Computed properties of Ti2Pt2SSe7 (P3m1)

The starting structure is that of PtSe2 (P-3m1), with 1/2 of the Pt replaced by Ti and 1/8 of the Se replaced by S in one ordered arrangement.

The geometry is from PBE+D3(BJ) (VASP, 450 eV cutoff) under symmetry constraints.

Computing times, on virtual CPUs of a shared server
Method | k-points | One run
PBE+D3(BJ) (VASP) | 10×10×2 | 5.1 min on 2 CPUs
One run is the wall time to compute the 12-atom cell from scratch, at fixed geometry with those k-points, plus any analysis of its bands, orbitals and charges, which differs between methods.

The density of states is a broadened average over interpolated bands, and can be 20% or more from the value at the Fermi level itself. The formation energy's elemental references include the S8 molecule. The k-mesh alone can make changes of about 3% in the density of states, so its trend here is hardly resolved.

The crystal is trigonal (P3m1). Its primitive cell in POSCAR format:
Ti2Pt2SSe7
1.0
3.1358 1.8104 0
-3.1358 1.8104 0
0 0 21.5749
S Ti Se Pt
1 2 7 2
Direct
0 0 0.936
0.3333 0.6667 0.9954
0.3333 0.6667 0.5002
0 0 0.1852
0.6667 0.3333 0.0667
0 0 0.4308
0.6667 0.3333 0.3115
0 0 0.689
0.6667 0.3333 0.5696
0.6667 0.3333 0.8153
0.3333 0.6667 0.2483
0.3333 0.6667 0.752

Formation energy (eV/atom): PBE+D3(BJ) gives −0.754
Volume per atom (Å³): PBE+D3(BJ) gives 20.41
Density of states within 0.4 eV of E_F (states/eV per atom): PBE+D3(BJ) gives 0.33

It has no band gap in PBE+D3(BJ), and the states at the Fermi level are mainly Ti d and Se p. The tight-binding model GFN1-xTB disagrees on the density of states within 0.4 eV of E_F, giving 0.89 states/eV per atom.